Relaxed structures: GaB5N3P3

Hydrostatic pressure was applied to GaB5N3P3. The atoms and the lattice relaxed at each pressure.

GaB5N3P3 (Amm2), at 0.5 GPa, relaxed in PBE+D3(BJ) (VASP):
{"group": "Amm2", "cell": {"a": 6.592, "b": 8.967, "c": 5.188}, "sites": [["B", "2b", 0.5, 0, 0.9573], ["B", "4d", 0, 0.1413, 0.5135], ["B", "4e", 0.5, 0.1908, 0.5318], ["Ga", "2a", 0, 0, 0.9533], ["N", "2a", 0, 0, 0.614], ["N", "4e", 0.5, 0.1657, 0.8392], ["P", "2b", 0.5, 0, 0.3401], ["P", "4d", 0, 0.1891, 0.1832]]}

GaB5N3P3 (Amm2), at 1 GPa, relaxed in PBE+D3(BJ) (VASP):
{"group": "Amm2", "cell": {"a": 6.5, "b": 8.961, "c": 5.183}, "sites": [["B", "2b", 0.5, 0, 0.9561], ["B", "4d", 0, 0.1413, 0.5145], ["B", "4e", 0.5, 0.1909, 0.5309], ["Ga", "2a", 0, 0, 0.9545], ["N", "2a", 0, 0, 0.6151], ["N", "4e", 0.5, 0.1657, 0.838], ["P", "2b", 0.5, 0, 0.339], ["P", "4d", 0, 0.1892, 0.1843]]}

GaB5N3P3 (Amm2), at 1.5 GPa, relaxed in PBE+D3(BJ) (VASP):
{"group": "Amm2", "cell": {"a": 6.418, "b": 8.956, "c": 5.18}, "sites": [["B", "2b", 0.5, 0, 0.9551], ["B", "4d", 0, 0.1413, 0.5154], ["B", "4e", 0.5, 0.1909, 0.5301], ["Ga", "2a", 0, 0, 0.9554], ["N", "2a", 0, 0, 0.616], ["N", "4e", 0.5, 0.1656, 0.8371], ["P", "2b", 0.5, 0, 0.3381], ["P", "4d", 0, 0.1893, 0.1851]]}
